Relaxed structures: BaIrPdIn2

Films of BaIrPdIn2 with (100) faces were cut to different thicknesses. Each has the bulk's composition, and bare surfaces. Indices refer to the conventional cell of the ordered crystal (P4/nmm). The in-plane lattice was held at the bulk's, and all atoms relaxed.

BaIrPdIn2 (P4/nmm), relaxed in PBEsol:
{"group": "P4/nmm", "origin": 2, "cell": {"a": 4.675, "c": 10.735}, "sites": [["Ba", "2c", 0.25, 0.25, 0.7555], ["In", "2b", 0.25, 0.75, 0.5], ["In", "2c", 0.25, 0.25, 0.1225], ["Ir", "2c", 0.25, 0.25, 0.3708], ["Pd", "2a", 0.25, 0.75, 0]]}

The (100) surface of BaIrPdIn2 (P4/nmm), 4.7 Å film, relaxed in r2SCAN:
10
Lattice="4.7555 0 0 0 10.673 0 0 0 15.3374" pbc="T T F"
In 2.378 4.392 6.05
Ba 0 7.655 6.179
In 0 1.828 6.704
Pd 2.378 0.535 7.218
Ir 0 4.475 7.249
Ir 2.378 6.198 8.088
Pd 0 10.138 8.12
In 2.378 8.845 8.633
Ba 2.378 3.018 9.158
In 0 6.281 9.288

The (100) surface of BaIrPdIn2 (P4/nmm), 4.7 Å film, relaxed in PBEsol:
10
Lattice="4.6747 0 0 0 10.7351 0 0 0 15.3374" pbc="T T F"
Ba 0 7.43 6.018
In 2.337 4.142 6.083
In 0 1.913 6.969
Pd 2.337 0.682 7.444
Ir 0 4.582 7.388
Ir 2.337 6.153 7.95
Pd 0 10.053 7.894
In 2.337 8.822 8.368
Ba 2.337 3.305 9.32
In 0 6.593 9.254

The (100) surface of BaIrPdIn2 (P4/nmm), 7.0 Å film, relaxed in r2SCAN:
15
Lattice="4.7555 0 0 0 10.673 0 0 0 17.6748" pbc="T T F"
In 0 1.39 6.312
In 2.378 5.134 6.439
Ir 0 4.013 6.549
Ba 0 8.027 6.553
Pd 2.378 0.202 6.769
Ba 2.378 2.579 8.837
In 0 5.292 8.837
Ir 2.378 6.676 8.837
In 2.378 9.294 8.837
Pd 0 10.657 8.837
Pd 2.378 0.202 10.906
Ir 0 4.013 11.125
Ba 0 8.027 11.122
In 2.378 5.134 11.235
In 0 1.39 11.363

The (100) surface of BaIrPdIn2 (P4/nmm), 7.0 Å film, relaxed in PBEsol:
15
Lattice="4.6747 0 0 0 10.7351 0 0 0 17.6748" pbc="T T F"
In 0 1.396 6.338
In 2.337 5.183 6.478
Ir 0 4.005 6.574
Ba 0 8.062 6.623
Pd 2.337 0.217 6.828
Ba 2.337 2.613 8.837
In 0 5.315 8.837
Ir 2.337 6.735 8.837
In 2.337 9.335 8.837
Pd 0 10.727 8.837
Pd 2.337 0.217 10.847
Ir 0 4.005 11.101
Ba 0 8.062 11.052
In 2.337 5.183 11.197
In 0 1.396 11.336

The (100) surface of BaIrPdIn2 (P4/nmm), 9.3 Å film, relaxed in r2SCAN:
20
Lattice="4.7555 0 0 0 10.673 0 0 0 20.0122" pbc="T T F"
In 0 1.526 6.168
In 2.378 5.257 6.43
Ir 0 4.117 6.622
Ba 0 8.136 6.572
Pd 2.378 0.244 6.736
Pd 0 0.051 8.464
Ba 2.378 2.629 8.752
Ir 2.378 6.789 8.768
In 0 5.38 8.925
In 2.378 9.497 9.011
In 0 1.176 11.001
In 2.378 5.293 11.087
Ir 0 3.884 11.245
Ba 0 8.044 11.261
Pd 2.378 10.622 11.548
Pd 0 10.429 13.277
Ba 2.378 2.537 13.44
Ir 2.378 6.556 13.39
In 0 5.416 13.582
In 2.378 9.147 13.844

The (100) surface of BaIrPdIn2 (P4/nmm), 9.3 Å film, relaxed in PBEsol:
20
Lattice="4.6747 0 0 0 10.7351 0 0 0 20.0122" pbc="T T F"
In 0 1.552 6.167
In 2.337 5.323 6.506
Ir 0 4.129 6.658
Ba 0 8.179 6.689
Pd 2.337 0.251 6.778
Pd 0 0.064 8.422
Ba 2.337 2.654 8.739
Ir 2.337 6.885 8.81
In 0 5.422 8.942
In 2.337 9.589 9.07
In 0 1.146 10.942
In 2.337 5.313 11.071
Ir 0 3.85 11.202
Ba 0 8.081 11.273
Pd 2.337 10.671 11.591
Pd 0 10.484 13.234
Ba 2.337 2.556 13.323
Ir 2.337 6.607 13.354
In 0 5.412 13.506
In 2.337 9.183 13.845
